Relaxed structures from a DFT study of interstitial Li in ZrO2 (P42/nmc)

They can include metastable forms and reference structures, such as a clean host or a free molecule. Learned potentials proposed many of the starting structures, and made any amorphous part.

A periodic cell (LiO40Zr20, charge +1), relaxed in r2SCAN:
61
Lattice="3.6008 7.2017 -5.2272 3.6008 7.2017 5.2272 7.2017 -3.6008 -5.2272" pbc="T T T"
O 9.871 2.672 -8.082
O 8.087 4.491 -7.593
Zr 6.287 4.502 -6.54
Zr 9.89 4.488 -6.532
O 6.247 6.295 -5.576
O 6.282 2.685 -5.476
O 9.896 2.69 -5.474
O 9.878 6.296 -5.459
O 13.538 9.894 -5.471
O 8.103 0.902 -4.974
O 4.474 4.453 -4.993
O 8.078 4.48 -4.98
O 11.682 8.118 -4.982
O 8.007 8.073 -4.896
Li 6.285 8.087 -4.018
Zr 7.998 -0.856 -3.905
Zr 4.543 2.661 -3.929
Zr 8.098 2.694 -3.946
Zr 4.419 6.21 -3.93
Zr 8.195 6.233 -3.896
Zr 11.724 6.314 -3.943
Zr 11.693 9.89 -3.895
Zr 8.159 9.958 -3.937
O 6.293 6.43 -2.998
O 6.299 9.719 -3.003
O 2.713 2.682 -2.933
O 6.329 2.673 -2.856
O 9.864 2.681 -2.852
O 9.911 9.883 -2.858
O 6.249 -0.907 -2.845
O 9.943 6.257 -2.844
O 8.105 0.807 -2.354
O 4.516 0.902 -2.353
O 4.52 4.517 -2.381
O 8.091 4.541 -2.36
O 11.7 8.071 -2.365
O 8.069 11.651 -2.385
O 4.46 8.094 -2.305
O 8.131 8.056 -2.302
Zr 2.699 0.888 -1.415
Zr 6.307 0.874 -1.307
Zr 2.702 4.478 -1.311
Zr 6.296 4.463 -1.304
Zr 9.899 4.505 -1.302
Zr 6.295 8.086 -1.277
Zr 9.905 8.094 -1.308
Zr 6.299 11.716 -1.297
O 2.713 2.678 -0.348
O 6.309 6.262 -0.311
O 6.254 9.907 -0.314
O 6.245 2.683 -0.248
O 9.911 6.284 -0.231
O 4.486 4.512 0.234
O 8.098 4.461 0.243
O 0.957 0.895 0.333
O 4.501 8.093 0.282
O 8.066 8.079 0.282
Zr 4.447 6.306 1.296
Zr 8.07 6.256 1.291
O 6.277 6.274 2.294
O 4.479 8.058 2.876

A periodic cell (LiO96Zr48, charge +1), relaxed in r2SCAN:
145
Lattice="0 -7.2017 10.4544 7.2017 -10.8025 0 7.2017 10.8025 0" pbc="T T T"
O 4.513 -6.322 0.255
O 8.095 -6.275 0.253
O 4.498 -2.734 0.251
O 8.084 -2.689 0.267
O 11.716 -2.687 0.266
O 0.996 0.9 0.345
O 4.392 0.891 0.344
O 8.087 0.897 0.252
O 11.712 0.896 0.253
O 4.504 4.529 0.252
O 8.081 4.476 0.254
O 8.089 8.062 0.25
Zr 8.021 -8.031 1.305
Zr 4.499 -4.535 1.295
Zr 8.102 -4.476 1.3
Zr 11.699 -4.474 1.299
Zr 0.823 -0.983 1.295
Zr 4.579 -0.978 1.307
Zr 8.123 -0.894 1.301
Zr 11.684 -0.893 1.303
Li 2.695 0.894 1.257
Zr 8.116 2.686 1.302
Zr 11.679 2.689 1.298
Zr 4.571 2.772 1.297
Zr 8.098 6.262 1.294
O 9.901 -8.247 2.241
O 2.695 -0.776 2.242
O 2.697 -4.483 2.328
O 6.3 -4.508 2.339
O 9.901 -4.531 2.342
O 9.901 -0.915 2.346
O 9.899 2.705 2.336
O 6.298 6.293 2.339
O 6.261 -8.085 2.353
O 6.339 -0.928 2.355
O 13.466 -0.922 2.353
O 6.332 2.71 2.351
O 8.073 -9.902 2.935
O 8.11 -6.36 2.871
O 4.489 -6.285 2.871
O 0.905 -2.658 2.861
O 4.492 -2.658 2.863
O 8.11 -2.729 2.879
O 11.693 -2.727 2.878
O 4.525 0.878 2.933
O 8.108 0.895 2.868
O 11.693 0.895 2.869
O 4.488 4.442 2.869
O 8.106 4.513 2.871
Zr 6.297 -9.911 3.923
Zr 2.697 -6.308 3.914
Zr 6.288 -6.31 3.92
Zr 9.9 -6.279 3.926
Zr 2.698 -2.73 3.913
Zr 6.307 -2.702 3.921
Zr 9.901 -2.704 3.919
Zr 13.496 -2.701 3.92
Zr 6.301 0.892 3.924
Zr 9.9 0.894 3.924
Zr 6.306 4.492 3.92
Zr 2.699 0.894 3.971
O 9.9 -8.084 4.936
O 2.698 -4.504 4.935
O 2.698 -0.93 4.936
O 9.9 2.696 4.935
O 6.304 -11.707 4.963
O 6.303 -8.11 4.964
O 6.298 -4.507 4.95
O 9.9 -4.505 4.959
O 13.503 -4.506 4.95
O 6.294 -0.904 4.965
O 9.9 -0.909 4.954
O 6.296 2.693 4.963
O 4.494 -9.91 5.487
O 8.126 -9.909 5.523
O 4.505 -6.307 5.482
O 8.095 -6.299 5.489
O 11.706 -6.298 5.488
O 0.89 -2.71 5.477
O 4.505 -2.712 5.479
O 8.093 -2.704 5.487
O 11.706 -2.704 5.488
O 4.473 0.895 5.522
O 8.104 0.892 5.486
O 8.093 4.495 5.483
Zr 8.099 -11.717 6.532
Zr 4.512 -8.113 6.518
Zr 8.098 -8.102 6.529
Zr 11.703 -8.102 6.53
Zr 0.883 -4.503 6.516
Zr 4.513 -4.503 6.518
Zr 8.096 -4.501 6.529
Zr 11.704 -4.5 6.53
Zr 4.499 -0.914 6.53
Zr 8.101 -0.904 6.53
Zr 11.699 -0.904 6.53
Zr 8.088 2.69 6.519
O 2.7 -8.078 7.526
O 2.697 -4.537 7.522
O 6.298 -11.709 7.574
O 9.9 -11.704 7.56
O 6.305 -8.111 7.576
O 9.9 -8.094 7.564
O 6.304 -4.501 7.57
O 9.9 -4.516 7.565
O 13.496 -4.5 7.571
O 6.299 -0.907 7.574
O 9.9 -0.915 7.563
O 6.294 2.69 7.574
O 8.104 -13.516 8.091
O 4.494 -9.901 8.093
O 8.097 -9.908 8.12
O 0.874 -6.306 8.101
O 4.523 -6.308 8.102
O 8.094 -6.305 8.105
O 11.707 -6.306 8.105
O 4.493 -2.715 8.091
O 8.098 -2.707 8.103
O 11.702 -2.707 8.103
O 4.499 0.894 8.118
O 8.104 0.9 8.091
Zr 2.698 -6.307 9.048
Zr 6.306 -13.5 9.133
Zr 2.698 -9.905 9.14
Zr 6.291 -9.911 9.134
Zr 9.899 -9.907 9.135
Zr 6.311 -6.31 9.136
Zr 9.901 -6.307 9.135
Zr 13.491 -6.307 9.137
Zr 2.697 -2.706 9.141
Zr 6.291 -2.7 9.131
Zr 9.9 -2.705 9.132
Zr 6.307 0.889 9.132
O 2.68 -8.114 10.117
O 2.705 -4.499 10.114
O 6.345 -15.318 10.192
O 6.297 -11.706 10.176
O 9.899 -11.693 10.182
O 6.251 -8.096 10.197
O 9.898 -8.102 10.185
O 13.549 -8.096 10.193
O 6.246 -4.518 10.19
O 9.902 -4.51 10.181
O 6.297 -0.906 10.175
O 9.898 -0.921 10.177

A periodic cell (LiO40Zr20, charge +1), relaxed in r2SCAN:
61
Lattice="3.6008 7.2017 -5.2272 3.6008 7.2017 5.2272 7.2017 -3.6008 -5.2272" pbc="T T T"
O 9.902 2.7 -8.093
O 8.113 4.495 -7.592
Zr 6.316 4.493 -6.533
Zr 9.927 4.502 -6.529
O 6.312 2.687 -5.477
O 9.934 2.699 -5.479
O 6.311 6.262 -5.538
O 9.887 6.32 -5.456
O 13.593 9.904 -5.483
O 8.12 0.911 -4.981
O 4.505 4.449 -4.994
O 8.129 4.471 -4.983
O 11.727 8.126 -4.984
O 7.975 8.092 -4.846
Zr 8.046 -0.843 -3.907
Zr 4.543 2.667 -3.902
Zr 8.115 2.691 -3.943
Zr 4.46 6.2 -3.936
Zr 8.19 6.225 -3.908
Zr 11.742 6.337 -3.91
Zr 11.711 9.898 -3.894
Zr 8.167 9.99 -3.944
Li 6.319 8.086 -3.831
O 2.722 2.667 -2.895
O 6.343 2.696 -2.857
O 9.887 2.682 -2.857
O 6.307 6.363 -2.948
O 6.326 9.805 -2.947
O 9.924 9.878 -2.861
O 6.292 -0.913 -2.846
O 9.948 6.276 -2.847
O 8.12 0.842 -2.361
O 4.52 4.51 -2.383
O 8.112 4.537 -2.367
O 11.717 8.084 -2.364
O 8.109 11.676 -2.384
O 4.539 0.907 -2.306
O 4.524 8.113 -2.27
O 8.112 8.052 -2.268
Zr 2.719 0.894 -1.338
Zr 6.333 0.892 -1.307
Zr 2.708 4.501 -1.305
Zr 6.3 4.498 -1.313
Zr 9.892 4.5 -1.312
Zr 9.901 8.085 -1.298
Zr 6.33 11.706 -1.31
Zr 6.316 8.097 -1.202
O 2.748 2.728 -0.312
O 6.261 2.689 -0.253
O 6.344 6.279 -0.262
O 6.3 9.915 -0.263
O 9.958 6.267 -0.229
O 4.543 4.54 0.233
O 8.12 4.463 0.242
O 4.521 8.113 0.317
O 8.124 8.079 0.316
O 1.083 0.896 0.385
Zr 4.488 6.323 1.329
Zr 8.099 6.252 1.317
O 6.311 6.302 2.331
O 4.498 8.057 2.928

A periodic cell (LiO40Zr20, charge +1), relaxed in HSE06:
61
Lattice="3.6008 7.2017 -5.2272 3.6008 7.2017 5.2272 7.2017 -3.6008 -5.2272" pbc="T T T"
O 9.874 2.672 -8.099
O 8.089 4.49 -7.577
Zr 6.284 4.502 -6.545
Zr 9.895 4.486 -6.535
O 6.25 6.291 -5.593
O 6.283 2.687 -5.49
O 9.897 2.689 -5.488
O 9.872 6.296 -5.467
O 13.542 9.896 -5.486
O 8.101 0.899 -4.96
O 4.477 4.456 -4.98
O 8.079 4.48 -4.965
O 11.683 8.117 -4.969
O 8.002 8.077 -4.88
Li 6.285 8.084 -4.011
Zr 8.002 -0.862 -3.902
Zr 4.537 2.661 -3.931
Zr 8.098 2.693 -3.947
Zr 4.426 6.216 -3.934
Zr 8.187 6.238 -3.894
Zr 11.726 6.314 -3.94
Zr 11.694 9.889 -3.896
Zr 8.158 9.957 -3.933
O 6.29 6.432 -3.01
O 6.298 9.716 -3.013
O 6.249 -0.904 -2.86
O 2.713 2.677 -2.946
O 6.326 2.678 -2.871
O 9.864 2.68 -2.87
O 9.94 6.259 -2.861
O 9.913 9.885 -2.875
O 4.522 4.52 -2.373
O 8.065 11.644 -2.374
O 8.107 0.807 -2.345
O 4.516 0.902 -2.336
O 8.088 4.544 -2.349
O 4.461 8.094 -2.285
O 8.13 8.054 -2.284
O 11.701 8.072 -2.348
Zr 2.694 0.885 -1.417
Zr 6.308 0.871 -1.308
Zr 2.702 4.477 -1.315
Zr 6.295 4.469 -1.302
Zr 9.896 4.504 -1.304
Zr 6.295 8.082 -1.276
Zr 9.902 8.093 -1.309
Zr 6.301 11.716 -1.296
O 2.714 2.679 -0.363
O 6.24 2.68 -0.265
O 6.309 6.263 -0.323
O 6.255 9.906 -0.33
O 9.915 6.282 -0.241
O 4.486 4.509 0.246
O 0.963 0.897 0.35
O 8.098 4.459 0.258
O 4.502 8.093 0.298
O 8.067 8.08 0.296
Zr 4.454 6.306 1.298
Zr 8.067 6.258 1.288
O 6.279 6.28 2.282
O 4.476 8.058 2.891

A periodic cell (LiO40Zr20, net moment 1 μB), relaxed in HSE06:
61
Lattice="3.6008 7.2017 -5.2272 3.6008 7.2017 5.2272 7.2017 -3.6008 -5.2272" pbc="T T T"
O 9.891 2.682 -8.148
O 8.1 4.494 -7.604
Zr 9.932 4.509 -6.559
Zr 6.321 4.476 -6.544
O 6.274 6.245 -5.557
O 6.321 2.668 -5.543
O 9.863 2.701 -5.544
O 9.8 6.331 -5.511
O 13.585 9.862 -5.539
O 8.112 0.897 -4.978
O 4.512 4.415 -5.009
O 8.07 4.472 -4.978
O 11.625 8.128 -4.983
O 7.905 8.097 -4.848
Zr 8.095 2.684 -3.986
Zr 4.45 6.168 -3.98
Zr 8.135 10.005 -3.982
Zr 8.022 -0.866 -3.92
Zr 4.503 2.644 -3.91
Zr 8.167 6.234 -3.918
Zr 11.734 6.33 -3.932
Zr 11.693 9.885 -3.916
Li 6.293 8.085 -3.666
O 6.262 6.26 -2.962
O 6.325 9.904 -2.96
O 6.255 -0.866 -2.897
O 2.689 2.663 -2.896
O 6.313 2.684 -2.919
O 9.876 2.683 -2.92
O 9.934 6.23 -2.897
O 9.894 9.881 -2.919
O 8.1 0.857 -2.363
O 4.475 4.475 -2.396
O 8.091 4.509 -2.362
O 11.688 8.073 -2.376
O 8.112 11.693 -2.397
O 4.498 0.928 -2.309
O 8.11 7.965 -2.323
O 4.477 8.192 -2.326
Zr 6.263 4.509 -1.364
Zr 6.326 11.662 -1.364
Zr 2.694 0.884 -1.314
Zr 6.316 0.898 -1.341
Zr 2.665 4.494 -1.318
Zr 9.875 4.469 -1.341
Zr 9.856 8.063 -1.331
Zr 6.293 8.085 -1.133
O 2.707 2.725 -0.328
O 6.202 2.707 -0.311
O 9.984 6.237 -0.283
O 6.356 6.203 -0.223
O 6.23 9.968 -0.222
O 8.159 4.44 0.243
O 4.471 4.555 0.218
O 4.381 8.107 0.292
O 8.203 8.064 0.294
O 1.074 0.872 0.376
Zr 8.056 6.237 1.294
Zr 4.486 6.326 1.316
O 6.298 6.304 2.33
O 4.491 8.04 2.916

A periodic cell (LiO40Zr20, charge +1), relaxed in DD-RSH-CAM:
61
Lattice="3.6008 7.2017 -5.2272 3.6008 7.2017 5.2272 7.2017 -3.6008 -5.2272" pbc="T T T"
O 9.874 2.673 -8.113
O 8.086 4.49 -7.566
Zr 6.286 4.497 -6.544
Zr 9.89 4.488 -6.532
O 6.249 6.288 -5.608
O 6.282 2.683 -5.502
O 9.896 2.691 -5.5
O 9.868 6.3 -5.478
O 13.547 9.901 -5.498
O 8.1 0.899 -4.95
O 4.476 4.456 -4.969
O 8.08 4.48 -4.951
O 11.686 8.119 -4.959
O 7.993 8.076 -4.861
Zr 8.098 2.692 -3.952
Li 6.286 8.084 -4.004
Zr 8.006 -0.86 -3.903
Zr 4.539 2.66 -3.93
Zr 4.428 6.216 -3.936
Zr 8.186 6.237 -3.897
Zr 11.723 6.314 -3.942
Zr 11.694 9.889 -3.895
Zr 8.156 9.955 -3.938
O 2.712 2.672 -2.958
O 6.289 6.442 -3.022
O 6.299 9.709 -3.025
O 6.253 -0.904 -2.874
O 6.328 2.678 -2.884
O 9.863 2.681 -2.882
O 9.939 6.261 -2.874
O 9.911 9.883 -2.888
O 4.521 4.526 -2.365
O 8.067 11.637 -2.364
O 8.11 0.804 -2.336
O 4.516 0.902 -2.324
O 8.083 4.551 -2.337
O 8.131 8.05 -2.268
O 4.459 8.097 -2.268
O 11.705 8.072 -2.338
Zr 2.696 0.886 -1.414
Zr 6.309 0.869 -1.313
Zr 2.703 4.48 -1.314
Zr 6.288 4.462 -1.301
Zr 9.89 4.506 -1.31
Zr 6.294 8.085 -1.277
Zr 9.906 8.09 -1.306
Zr 6.304 11.718 -1.295
O 2.715 2.681 -0.38
O 6.235 2.673 -0.275
O 6.312 6.263 -0.334
O 9.92 6.277 -0.25
O 6.256 9.907 -0.339
O 4.489 4.51 0.258
O 8.095 4.459 0.269
O 4.505 8.094 0.309
O 8.067 8.078 0.308
O 0.973 0.896 0.368
Zr 4.449 6.308 1.296
Zr 8.07 6.259 1.29
O 6.276 6.286 2.271
O 4.476 8.058 2.904

A periodic cell (LiO40Zr20, net moment 1 μB), relaxed in DD-RSH-CAM:
61
Lattice="3.6008 7.2017 -5.2272 3.6008 7.2017 5.2272 7.2017 -3.6008 -5.2272" pbc="T T T"
O 9.897 2.673 -8.166
O 8.107 4.49 -7.604
Zr 6.322 4.462 -6.55
Zr 9.932 4.523 -6.547
O 6.335 2.658 -5.555
O 9.849 2.711 -5.557
O 6.264 6.224 -5.583
O 13.616 9.863 -5.558
O 9.787 6.35 -5.519
O 8.109 0.892 -4.976
O 4.521 4.397 -5.005
O 8.073 4.476 -4.975
O 11.628 8.143 -4.984
O 7.847 8.096 -4.807
Zr 8.095 2.684 -4.008
Zr 4.461 6.156 -3.996
Zr 8.124 10.016 -3.998
Zr 8.031 -0.869 -3.913
Zr 4.496 2.634 -3.897
Zr 8.159 6.238 -3.913
Zr 11.732 6.349 -3.937
Zr 11.692 9.886 -3.899
Li 6.292 8.084 -3.62
O 6.255 6.263 -2.98
O 6.332 9.902 -2.978
O 6.25 -0.849 -2.908
O 2.678 2.659 -2.915
O 6.321 2.684 -2.932
O 9.869 2.683 -2.932
O 9.938 6.214 -2.907
O 9.887 9.891 -2.937
O 8.107 0.848 -2.361
O 4.476 4.467 -2.394
O 8.081 4.518 -2.361
O 11.682 8.076 -2.376
O 8.112 11.701 -2.394
O 4.5 0.952 -2.28
O 8.113 7.946 -2.29
O 4.473 8.214 -2.293
Zr 6.329 0.901 -1.362
Zr 6.254 4.503 -1.368
Zr 9.861 4.466 -1.363
Zr 6.333 11.668 -1.368
Zr 2.695 0.883 -1.289
Zr 2.666 4.509 -1.323
Zr 9.857 8.048 -1.32
Zr 6.293 8.086 -1.112
O 2.719 2.745 -0.356
O 6.172 2.706 -0.331
O 9.999 6.219 -0.291
O 6.355 6.204 -0.236
O 6.23 9.967 -0.236
O 8.158 4.427 0.243
O 4.461 4.572 0.223
O 4.386 8.115 0.313
O 8.199 8.055 0.315
O 1.135 0.874 0.417
Zr 8.056 6.218 1.292
Zr 4.491 6.334 1.328
O 6.307 6.308 2.311
O 4.489 8.017 2.946

A periodic cell (LiO40Zr20, charge +1), relaxed in DD-RSH-CAM:
61
Lattice="3.6008 7.2017 -5.2272 3.6008 7.2017 5.2272 7.2017 -3.6008 -5.2272" pbc="T T T"
O 9.902 2.697 -8.115
O 8.111 4.494 -7.567
Zr 6.313 4.488 -6.537
Zr 9.922 4.502 -6.53
O 6.304 6.257 -5.573
O 6.312 2.683 -5.501
O 9.933 2.701 -5.5
O 9.881 6.32 -5.477
O 13.599 9.91 -5.505
O 8.121 0.911 -4.953
O 4.504 4.45 -4.968
O 8.128 4.47 -4.958
O 11.726 8.129 -4.958
O 7.959 8.09 -4.818
Zr 8.046 -0.845 -3.9
Zr 4.543 2.668 -3.902
Zr 8.115 2.693 -3.944
Zr 4.46 6.203 -3.935
Zr 8.19 6.223 -3.904
Zr 11.747 6.341 -3.907
Zr 11.715 9.897 -3.888
Zr 8.168 9.992 -3.942
Li 6.319 8.088 -3.841
O 6.307 6.381 -2.983
O 6.329 9.79 -2.982
O 6.287 -0.908 -2.87
O 2.727 2.668 -2.923
O 6.344 2.692 -2.881
O 9.885 2.687 -2.882
O 9.949 6.275 -2.871
O 9.926 9.882 -2.889
O 4.528 4.515 -2.36
O 8.103 11.67 -2.36
O 8.13 0.833 -2.337
O 4.541 0.909 -2.278
O 8.105 4.544 -2.34
O 11.72 8.084 -2.339
O 8.12 8.049 -2.237
O 4.515 8.116 -2.235
Zr 2.713 0.893 -1.338
Zr 6.344 0.886 -1.315
Zr 2.712 4.502 -1.311
Zr 6.299 4.488 -1.305
Zr 9.888 4.503 -1.319
Zr 9.909 8.085 -1.299
Zr 6.333 11.713 -1.301
Zr 6.315 8.097 -1.206
O 2.753 2.732 -0.345
O 6.25 2.682 -0.279
O 6.344 6.275 -0.292
O 6.3 9.917 -0.292
O 9.966 6.266 -0.25
O 4.541 4.544 0.257
O 8.12 4.46 0.267
O 4.529 8.115 0.345
O 8.116 8.076 0.342
O 1.094 0.898 0.414
Zr 8.092 6.249 1.319
Zr 4.49 6.325 1.332
O 6.31 6.304 2.304
O 4.494 8.059 2.952
